Relaxed structures: VIr

In VIr, one Ir atom in 16 was replaced by Ge or As. All runs used one cell of 32 atoms, in which the atoms and the lattice relaxed.

Ge substituting for Ir in VIr (P4/mmm), 1 in 16, relaxed in r2SCAN:
{"group": "I4/mmm", "cell": {"a": 7.697, "c": 14.744}, "sites": [["Ge", "2a", 0, 0, 0], ["Ir", "2b", 0, 0, 0.5], ["Ir", "4c", 0, 0.5, 0], ["Ir", "4d", 0, 0.5, 0.25], ["Ir", "4e", 0, 0, 0.2421], ["Ir", "8f", 0.25, 0.25, 0.25], ["Ir", "8h", 0.248, 0.248, 0], ["V", "16n", 0, 0.2435, 0.3741], ["V", "16n", 0, 0.259, 0.1267]]}

Ge substituting for Ir in VIr (P4/mmm), 1 in 16, relaxed in PBEsol:
{"group": "I4/mmm", "cell": {"a": 7.644, "c": 14.728}, "sites": [["Ge", "2a", 0, 0, 0], ["Ir", "2b", 0, 0, 0.5], ["Ir", "4c", 0, 0.5, 0], ["Ir", "4d", 0, 0.5, 0.25], ["Ir", "4e", 0, 0, 0.2449], ["Ir", "8f", 0.25, 0.25, 0.25], ["Ir", "8h", 0.2483, 0.2483, 0], ["V", "16n", 0, 0.2456, 0.3743], ["V", "16n", 0, 0.2572, 0.1266]]}

Ge substituting for Ir in VIr (P4/mmm), 1 in 16, relaxed in r2SCAN+SOC:
{"group": "I4/mmm", "cell": {"a": 7.69, "c": 14.762}, "sites": [["Ge", "2a", 0, 0, 0], ["Ir", "2b", 0, 0, 0.5], ["Ir", "4c", 0, 0.5, 0], ["Ir", "4d", 0, 0.5, 0.25], ["Ir", "4e", 0, 0, 0.2413], ["Ir", "8f", 0.25, 0.25, 0.25], ["Ir", "8h", 0.2481, 0.2481, 0], ["V", "16n", 0, 0.243, 0.3741], ["V", "16n", 0, 0.2595, 0.1265]]}

Ge substituting for Ir in VIr (P4/mmm), 1 in 16, relaxed in HSE06:
{"group": "I4/mmm", "cell": {"a": 7.677, "c": 14.661}, "sites": [["Ge", "2a", 0, 0, 0], ["Ir", "2b", 0, 0, 0.5], ["Ir", "4c", 0, 0.5, 0], ["Ir", "4d", 0, 0.5, 0.25], ["Ir", "4e", 0, 0, 0.2309], ["Ir", "8f", 0.25, 0.25, 0.25], ["Ir", "8h", 0.247, 0.247, 0], ["V", "16n", 0, 0.2354, 0.3736], ["V", "16n", 0, 0.2668, 0.1267]]}

Ge substituting for Ir in VIr (P4/mmm), 1 in 16, relaxed in HSE12s:
{"group": "I4/mmm", "cell": {"a": 7.679, "c": 14.573}, "sites": [["Ge", "2a", 0, 0, 0], ["Ir", "2b", 0, 0, 0.5], ["Ir", "4c", 0, 0.5, 0], ["Ir", "4d", 0, 0.5, 0.25], ["Ir", "4e", 0, 0, 0.2275], ["Ir", "8f", 0.25, 0.25, 0.25], ["Ir", "8h", 0.2465, 0.2465, 0], ["V", "16n", 0, 0.233, 0.3735], ["V", "16n", 0, 0.2677, 0.1264]]}

As substituting for Ir in VIr (P4/mmm), 1 in 16, relaxed in r2SCAN:
{"group": "I4/mmm", "cell": {"a": 7.688, "c": 14.784}, "sites": [["As", "2a", 0, 0, 0], ["Ir", "2b", 0, 0, 0.5], ["Ir", "4c", 0, 0.5, 0], ["Ir", "4d", 0, 0.5, 0.25], ["Ir", "4e", 0, 0, 0.2447], ["Ir", "8f", 0.25, 0.25, 0.25], ["Ir", "8h", 0.2492, 0.2492, 0], ["V", "16n", 0, 0.2458, 0.3741], ["V", "16n", 0, 0.2573, 0.127]]}

As substituting for Ir in VIr (P4/mmm), 1 in 16, relaxed in PBEsol:
{"group": "I4/mmm", "cell": {"a": 7.638, "c": 14.754}, "sites": [["As", "2a", 0, 0, 0], ["Ir", "2b", 0, 0, 0.5], ["Ir", "4c", 0, 0.5, 0], ["Ir", "4d", 0, 0.5, 0.25], ["Ir", "4e", 0, 0, 0.2462], ["Ir", "8f", 0.25, 0.25, 0.25], ["Ir", "8h", 0.2494, 0.2494, 0], ["V", "16n", 0, 0.2467, 0.3742], ["V", "16n", 0, 0.2562, 0.1268]]}

As substituting for Ir in VIr (P4/mmm), 1 in 16, relaxed in r2SCAN+SOC:
{"group": "I4/mmm", "cell": {"a": 7.679, "c": 14.81}, "sites": [["As", "2a", 0, 0, 0], ["Ir", "2b", 0, 0, 0.5], ["Ir", "4c", 0, 0.5, 0], ["Ir", "4d", 0, 0.5, 0.25], ["Ir", "4e", 0, 0, 0.244], ["Ir", "8f", 0.25, 0.25, 0.25], ["Ir", "8h", 0.2492, 0.2492, 0], ["V", "16n", 0, 0.245, 0.3741], ["V", "16n", 0, 0.2578, 0.1269]]}

As substituting for Ir in VIr (P4/mmm), 1 in 16, relaxed in HSE06:
{"group": "I4/mmm", "cell": {"a": 7.656, "c": 14.739}, "sites": [["As", "2a", 0, 0, 0], ["Ir", "2b", 0, 0, 0.5], ["Ir", "4c", 0, 0.5, 0], ["Ir", "4d", 0, 0.5, 0.25], ["Ir", "4e", 0, 0, 0.2333], ["Ir", "8f", 0.25, 0.25, 0.25], ["Ir", "8h", 0.2475, 0.2475, 0], ["V", "16n", 0, 0.237, 0.3737], ["V", "16n", 0, 0.2655, 0.1273]]}

As substituting for Ir in VIr (P4/mmm), 1 in 16, relaxed in HSE12s:
{"group": "I4/mmm", "cell": {"a": 7.662, "c": 14.639}, "sites": [["As", "2a", 0, 0, 0], ["Ir", "2b", 0, 0, 0.5], ["Ir", "4c", 0, 0.5, 0], ["Ir", "4d", 0, 0.5, 0.25], ["Ir", "4e", 0, 0, 0.2291], ["Ir", "8f", 0.25, 0.25, 0.25], ["Ir", "8h", 0.2468, 0.2468, 0], ["V", "16n", 0, 0.2343, 0.3736], ["V", "16n", 0, 0.2672, 0.1272]]}
